Relaxed structures: GaSeS

One point defect at a time was put into GaSeS: S vacancy (3-fold site); Ga vacancy (next to 2 S and 2 Se); Se vacancy (2-fold site). The perfect cell has 36 atoms. Its lattice was held, and the atoms relaxed.

GaSeS (P1), relaxed in r2SCAN (VASP):
36
Lattice="6.5287 -2.4894 -6.6802 -8.8405 -5.7335 0.2176 -7.3237 3.5991 -6.4285" pbc="T T T"
S -4.421 -1.041 -12.719
Se -5.797 -3.452 -10.904
Se -9.58 -3.393 -10.826
Se -1.279 0.386 -9.799
Se -6.337 -5.407 -9.66
Se -5.061 0.445 -9.721
Ga -3.141 0.431 -8.184
Ga -4.417 -5.421 -8.123
Ga -6.923 0.49 -8.106
Ga -8.199 -5.362 -8.045
S 4.616 -1.981 -7.983
S 0.834 -1.921 -7.905
S -2.949 -1.862 -7.827
S -6.731 -1.803 -7.749
S -10.513 -1.744 -7.67
Ga 2.763 -2.426 -6.599
Ga -1.019 -2.366 -6.521
Ga -4.801 -2.307 -6.443
Ga -8.583 -2.248 -6.364
Ga -12.366 -2.189 -6.286
S -0.88 -4.581 -6.212
Ga -16.148 -2.13 -6.208
S -3.386 1.33 -6.195
S -8.444 -4.462 -6.056
S -4.662 -4.521 -6.134
S -7.168 1.39 -6.117
Se 2.802 -1.199 -4.536
Se -0.98 -1.14 -4.458
Se -4.762 -1.081 -4.38
Se -8.544 -1.022 -4.302
Se -1.52 -3.095 -3.214
Se -9.084 -2.976 -3.058
Se -5.302 -3.036 -3.136
Ga -3.381 -3.05 -1.599
Ga -7.163 -2.991 -1.521
S -6.971 -5.284 -1.164

A neutral S vacancy (3-fold site) in GaSeS (P1), 36-atom cell, relaxed in r2SCAN (VASP):
35
Lattice="6.5287 -2.4894 -6.6802 -8.8405 -5.7335 0.2176 -7.3237 3.5991 -6.4285" pbc="T T T"
S -4.467 -1.079 -12.765
Se -5.82 -3.453 -10.924
Se -9.664 -3.396 -10.813
Se -1.315 0.396 -9.763
Se -6.347 -5.412 -9.692
Se -5.22 0.132 -9.534
Ga -4.389 -5.453 -8.201
Ga -3.218 0.415 -8.176
Ga -8.187 -5.227 -8.068
S 4.594 -1.997 -7.945
S -2.757 -1.889 -7.835
S 0.935 -1.788 -7.835
Ga -7.245 0.048 -7.849
S -10.626 -1.705 -7.745
Ga -8.459 -1.843 -6.632
Ga 2.799 -2.459 -6.502
Ga -0.833 -2.334 -6.472
Ga -7.32 3.579 -6.417
Ga -12.395 -2.17 -6.324
S -4.646 -4.604 -6.161
S -0.837 -4.555 -6.227
S -8.19 -4.046 -6.239
Ga -4.146 -2.495 -6.188
S -3.343 1.344 -6.192
S -7.147 1.39 -6.056
Se -4.852 -1.058 -4.496
Se -1.02 -1.121 -4.416
Se -8.562 -0.883 -4.358
Se 2.694 -1.466 -4.315
Se -1.595 -3.088 -3.226
Se -5.412 -3.005 -3.202
Se -9.098 -2.905 -3.16
Ga -3.498 -3.039 -1.674
Ga -7.252 -2.964 -1.552
S -7.025 -5.255 -1.172

A neutral S vacancy (3-fold site) in GaSeS (P1), 36-atom cell, relaxed in PBEsol (GPAW):
35
Lattice="6.6977 -2.6396 -6.6871 -8.5711 -5.2504 0.3958 -7.2331 3.7116 -6.1222" pbc="T T T"
Ga -0.61 1.052 -12.777
S -4.035 -1.031 -12.276
Se -5.257 -2.997 -10.648
Se -9.088 -2.836 -10.394
Se -1.16 0.454 -9.553
Se -5.946 -4.948 -9.374
Se -5.014 0.324 -9.246
Ga -3.971 -5.141 -7.924
Ga -2.984 0.479 -7.892
S 1.089 -1.898 -7.816
Ga -7.738 -4.811 -7.71
S -2.578 -1.855 -7.695
Ga -6.956 0.211 -7.568
S -10.365 -1.438 -7.44
Ga 2.924 -2.505 -6.434
Ga -0.648 -2.265 -6.326
Ga -8.217 -1.58 -6.303
S -0.491 -4.5 -5.957
Ga -3.896 -2.29 -5.895
Ga -12.131 -1.72 -5.926
S -4.299 -4.454 -5.788
S -7.863 -3.767 -5.757
S -3.179 1.311 -5.818
S -6.909 1.486 -5.63
Se -4.581 -0.679 -4.353
Se 2.885 -1.375 -4.316
Se -0.78 -0.912 -4.346
Se -8.17 -0.311 -4.2
Se -1.44 -2.883 -3.165
Se -5.264 -2.673 -3.054
Se -8.916 -2.396 -2.913
Ga -3.334 -2.84 -1.583
Ga -7.069 -2.652 -1.372
S -1.999 0.424 -1.27
S -6.858 -4.988 -1.083

A neutral Ga vacancy (next to 2 S and 2 Se) in GaSeS (P1), 36-atom cell, relaxed in r2SCAN (VASP):
35
Lattice="6.5287 -2.4894 -6.6802 -8.8405 -5.7335 0.2176 -7.3237 3.5991 -6.4285" pbc="T T T"
S -4.43 -1.075 -12.648
Se -5.782 -3.553 -10.808
Se -9.688 -3.45 -10.772
Se -5.198 0.589 -9.66
Se -1.212 0.398 -9.622
Se -6.287 -5.495 -9.54
Ga -3.294 0.414 -8.215
Ga -4.226 -5.556 -8.109
S -6.66 -1.858 -8.07
S -3.043 -1.896 -7.967
S 4.619 -2.111 -7.901
Ga -8.093 -5.259 -7.832
S 0.746 -1.834 -7.698
S -10.465 -1.708 -7.571
Ga -4.962 -2.503 -6.758
Ga -1.257 -2.454 -6.558
Ga -8.334 -2.111 -6.585
Ga 2.743 -2.458 -6.523
S -7.101 1.131 -6.539
Ga -7.332 3.443 -6.317
Ga -12.316 -2.251 -6.204
S -3.354 1.259 -6.175
S -4.572 -4.599 -6.132
S -0.784 -4.59 -6.121
S -8.363 -4.24 -5.89
Se -7.751 -0.231 -4.935
Se -5.063 -1.192 -4.501
Se -1.941 -1.231 -4.514
Se 2.811 -1.167 -4.508
Se -5.256 -3.104 -3.102
Se -1.396 -2.973 -3.09
Se -9 -2.665 -2.964
Ga -3.255 -3.021 -1.55
Ga -7.259 -3.057 -1.44
S -6.971 -5.359 -1.034

A neutral Ga vacancy (next to 2 S and 2 Se) in GaSeS (P1), 36-atom cell, relaxed in PBEsol (GPAW):
35
Lattice="6.6977 -2.6396 -6.6871 -8.5711 -5.2504 0.3958 -7.2331 3.7116 -6.1222" pbc="T T T"
Ga -0.56 0.957 -12.723
S -4.019 -1.004 -12.129
Se -5.25 -3.104 -10.484
Se -9.078 -2.846 -10.4
Se -1.053 0.485 -9.44
Se -5.89 -5.085 -9.259
Se -5.089 0.731 -9.336
Ga -3.098 0.508 -8.008
Ga -3.834 -5.23 -7.863
S -2.857 -1.824 -7.859
S -6.516 -1.67 -7.806
S 0.893 -1.913 -7.658
Ga -7.641 -4.791 -7.511
S -10.169 -1.424 -7.217
Ga -4.741 -2.263 -6.516
Ga 2.864 -2.496 -6.429
Ga -1.092 -2.369 -6.408
S -6.94 1.295 -6.289
Ga -8.083 -1.837 -6.144
S -0.486 -4.495 -5.86
S -3.258 1.23 -5.871
S -4.209 -4.342 -5.815
Ga -12.027 -1.758 -5.803
S -7.976 -3.983 -5.439
Se -7.404 -0.009 -4.552
Se 2.952 -1.132 -4.471
Se -1.747 -1.052 -4.384
Se -4.663 -0.865 -4.345
Se -1.162 -2.818 -2.977
Se -5.025 -2.812 -2.928
Se -8.765 -2.238 -2.755
Ga -3.024 -2.811 -1.4
Ga -6.97 -2.685 -1.27
S -1.981 0.351 -1.215
S -6.738 -5.009 -0.983

A neutral Se vacancy (2-fold site) in GaSeS (P1), 36-atom cell, relaxed in r2SCAN (VASP):
35
Lattice="6.5287 -2.4894 -6.6802 -8.8405 -5.7335 0.2176 -7.3237 3.5991 -6.4285" pbc="T T T"
S -4.474 -1.001 -12.684
Se -9.646 -3.316 -10.84
Se -6.228 -4.578 -9.874
Se -1.263 0.431 -9.84
Se -5.035 0.517 -9.679
Ga -4.482 -5.424 -8.388
Ga -8.029 -5.365 -8.295
Ga -3.092 0.413 -8.169
Ga -6.919 0.537 -8.065
S 0.848 -1.91 -7.995
S -2.934 -1.882 -7.859
S -6.746 -1.743 -7.723
S -10.667 -1.775 -7.35
Ga 6.411 -2.439 -6.673
Ga 2.729 -2.405 -6.634
Ga -0.99 -2.326 -6.557
Ga -4.801 -2.374 -6.486
S -4.686 -4.6 -6.335
Ga -8.564 -2.319 -6.35
S -8.368 -4.538 -6.247
S -0.86 -4.533 -6.202
S -3.344 1.113 -6.079
S -7.225 1.446 -6.088
Ga -12.49 -2.431 -5.931
Se 2.77 -1.16 -4.569
Se -4.764 -1.214 -4.38
Se -1.002 -1.186 -4.434
Se -8.637 -1.143 -4.257
Se -1.519 -3.143 -3.165
Se -5.271 -3.171 -3.114
Se -8.975 -3.149 -3.054
Ga -3.405 -3.102 -1.51
Ga -7.085 -3.015 -1.459
S -1.989 0.505 -1.388
S -6.911 -5.29 -0.893

A neutral Se vacancy (2-fold site) in GaSeS (P1), 36-atom cell, relaxed in PBEsol (GPAW):
35
Lattice="6.6977 -2.6396 -6.6871 -8.5711 -5.2504 0.3958 -7.2331 3.7116 -6.1222" pbc="T T T"
S -4.122 -0.946 -12.202
Se -9.053 -2.735 -10.479
Se -1.106 0.509 -9.65
Se -5.816 -4.108 -9.553
Se -4.829 0.709 -9.386
Ga -4.065 -5.109 -8.138
Ga -7.625 -4.957 -7.937
S 1.002 -2.012 -7.942
Ga -2.874 0.51 -7.926
S -2.748 -1.836 -7.729
Ga -6.669 0.753 -7.726
S -6.545 -1.569 -7.493
S -10.454 -1.509 -6.973
Ga 6.538 -2.595 -6.698
Ga 2.904 -2.466 -6.568
Ga -0.808 -2.236 -6.412
Ga -4.586 -2.142 -6.256
S -4.376 -4.398 -6.014
Ga -8.334 -1.984 -6.005
S -0.509 -4.442 -5.898
S -7.985 -4.227 -5.802
S -3.14 1.057 -5.746
S -7.024 1.55 -5.655
Ga -12.278 -2.005 -5.41
Se -0.699 -0.962 -4.38
Se -5.539 -6.331 -4.21
Se -4.415 -0.86 -4.235
Se -8.229 -0.653 -4.01
Se -1.373 -2.923 -3.097
Se -5.106 -2.841 -2.972
Se -8.742 -2.665 -2.81
Ga -3.225 -2.918 -1.401
S -2.032 0.45 -1.427
Ga -6.827 -2.67 -1.239
S -6.702 -4.992 -0.814
